Relaxed structures: CaCu2Bi2O4Se2

One point defect at a time was put into CaCu2Bi2O4Se2: Bi-on-Cu antisite; Se vacancy; Bi vacancy. The perfect cell has 33 atoms. Its lattice was held, and the atoms relaxed.

CaCu2Bi2O4Se2 (I4/mmm), relaxed in r2SCAN+D3(BJ):
{"group": "I4/mmm", "cell": {"a": 3.837, "c": 25.671}, "sites": [["Bi", "4e", 0, 0, 0.4035], ["Ca", "2a", 0, 0, 0], ["Cu", "4d", 0, 0.5, 0.25], ["O", "8g", 0, 0.5, 0.0573], ["Se", "4e", 0, 0, 0.192]]}

CaCu2Bi2O4Se2 (I4/mmm), relaxed in rVV10:
{"group": "I4/mmm", "cell": {"a": 3.907, "c": 26.132}, "sites": [["Bi", "4e", 0, 0, 0.4036], ["Ca", "2a", 0, 0, 0], ["Cu", "4d", 0, 0.5, 0.25], ["O", "8g", 0, 0.5, 0.0566], ["Se", "4e", 0, 0, 0.1914]]}

A neutral Bi-on-Cu antisite in CaCu2Bi2O4Se2 (I4/mmm), 33-atom cell, relaxed in r2SCAN+D3(BJ):
{"group": "F222", "cell": {"a": 5.426, "b": 16.279, "c": 25.671}, "sites": [["Bi", "4a", 0, 0, 0], ["Bi", "8h", 0.25, 0.25, 0.6553], ["Bi", "16k", 0.2485, 0.0836, 0.1543], ["Ca", "4c", 0.25, 0.25, 0.25], ["Ca", "8i", 0.25, 0.0827, 0.75], ["Cu", "4b", 0, 0, 0.5], ["Cu", "8f", 0, 0.171, 0.5], ["Cu", "8f", 0, 0.1728, 0], ["O", "8g", 0, 0, 0.1934], ["O", "8g", 0, 0, 0.3077], ["O", "16k", 0.0015, 0.1666, 0.8063], ["O", "16k", 0.0026, 0.1664, 0.3066], ["Se", "8h", 0.25, 0.25, 0.0597], ["Se", "16k", 0.2142, 0.0971, 0.5644]]}

A neutral Bi-on-Cu antisite in CaCu2Bi2O4Se2 (I4/mmm), 33-atom cell, relaxed in rVV10:
{"group": "F222", "cell": {"a": 5.526, "b": 16.577, "c": 26.132}, "sites": [["Bi", "4a", 0, 0, 0], ["Bi", "8h", 0.25, 0.25, 0.6552], ["Bi", "16k", 0.2483, 0.0836, 0.1545], ["Ca", "4c", 0.25, 0.25, 0.25], ["Ca", "8i", 0.25, 0.0829, 0.75], ["Cu", "4b", 0, 0, 0.5], ["Cu", "8f", 0, 0.1697, 0.5], ["Cu", "8f", 0, 0.1736, 0], ["O", "8g", 0, 0, 0.1942], ["O", "8g", 0, 0, 0.3069], ["O", "16k", 0.0015, 0.1666, 0.8056], ["O", "16k", 0.0028, 0.1663, 0.306], ["Se", "8h", 0.25, 0.25, 0.0602], ["Se", "16k", 0.2136, 0.097, 0.5654]]}

A neutral Se vacancy in CaCu2Bi2O4Se2 (I4/mmm), 33-atom cell, relaxed in r2SCAN+D3(BJ):
{"group": "Fmm2", "cell": {"a": 5.426, "b": 16.279, "c": 25.671}, "sites": [["Bi", "4a", 0, 0, 0.4039], ["Bi", "4a", 0, 0, 0.5969], ["Bi", "8c", 0, 0.1665, 0.9034], ["Bi", "8c", 0, 0.1673, 0.0961], ["Ca", "4a", 0, 0, 0.0003], ["Ca", "8c", 0, 0.1664, 0.4998], ["Cu", "8b", 0.25, 0.25, 0.2551], ["Cu", "16e", 0.2252, 0.094, 0.2443], ["O", "8b", 0.25, 0.25, 0.0565], ["O", "8b", 0.25, 0.25, 0.4421], ["O", "16e", 0.2496, 0.0831, 0.9428], ["O", "16e", 0.2496, 0.0834, 0.5576], ["Se", "4a", 0, 0, 0.1933], ["Se", "8c", 0, 0.1648, 0.3121], ["Se", "8c", 0, 0.169, 0.694]]}

A neutral Se vacancy in CaCu2Bi2O4Se2 (I4/mmm), 33-atom cell, relaxed in rVV10:
{"group": "Fmm2", "cell": {"a": 5.526, "b": 16.577, "c": 26.132}, "sites": [["Bi", "4a", 0, 0, 0.4033], ["Bi", "4a", 0, 0, 0.596], ["Bi", "8c", 0, 0.1667, 0.0965], ["Bi", "8c", 0, 0.1672, 0.904], ["Ca", "4a", 0, 0, 0.9998], ["Ca", "8c", 0, 0.1665, 0.5002], ["Cu", "8b", 0.25, 0.25, 0.2437], ["Cu", "16e", 0.2268, 0.0944, 0.7562], ["O", "8b", 0.25, 0.25, 0.057], ["O", "8b", 0.25, 0.25, 0.444], ["O", "16e", 0.2494, 0.0831, 0.0566], ["O", "16e", 0.2496, 0.0834, 0.4431], ["Se", "4a", 0, 0, 0.8073], ["Se", "8c", 0, 0.1627, 0.687], ["Se", "8c", 0, 0.1698, 0.3068]]}

A neutral Bi vacancy in CaCu2Bi2O4Se2 (I4/mmm), 33-atom cell, relaxed in r2SCAN+D3(BJ):
{"group": "Fmm2", "cell": {"a": 5.426, "b": 16.279, "c": 25.671}, "sites": [["Bi", "4a", 0, 0, 0.4019], ["Bi", "8c", 0, 0.1653, 0.0996], ["Bi", "8c", 0, 0.168, 0.9042], ["Ca", "4a", 0, 0, 0.9994], ["Ca", "8c", 0, 0.1644, 0.5011], ["Cu", "8b", 0.25, 0.25, 0.2502], ["Cu", "16e", 0.2494, 0.0825, 0.2493], ["O", "8b", 0.25, 0.25, 0.0612], ["O", "8b", 0.25, 0.25, 0.4449], ["O", "16e", 0.2258, 0.0887, 0.0548], ["O", "16e", 0.2487, 0.0833, 0.4411], ["Se", "4a", 0, 0, 0.1914], ["Se", "4a", 0, 0, 0.8074], ["Se", "8c", 0, 0.1665, 0.3074], ["Se", "8c", 0, 0.1671, 0.6926]]}

A neutral Bi vacancy in CaCu2Bi2O4Se2 (I4/mmm), 33-atom cell, relaxed in rVV10:
{"group": "Fmm2", "cell": {"a": 5.526, "b": 16.577, "c": 26.132}, "sites": [["Bi", "4a", 0, 0, 0.5978], ["Bi", "8c", 0, 0.1638, 0.9007], ["Bi", "8c", 0, 0.1678, 0.0956], ["Ca", "4a", 0, 0, 0.9995], ["Ca", "8c", 0, 0.1643, 0.4986], ["Cu", "8b", 0.25, 0.25, 0.2502], ["Cu", "16e", 0.2495, 0.0823, 0.7511], ["O", "8b", 0.25, 0.25, 0.0547], ["O", "8b", 0.25, 0.25, 0.4397], ["O", "16e", 0.2319, 0.0884, 0.9455], ["O", "16e", 0.249, 0.0832, 0.5579], ["Se", "4a", 0, 0, 0.1919], ["Se", "4a", 0, 0, 0.8098], ["Se", "8c", 0, 0.1665, 0.6921], ["Se", "8c", 0, 0.167, 0.3084]]}
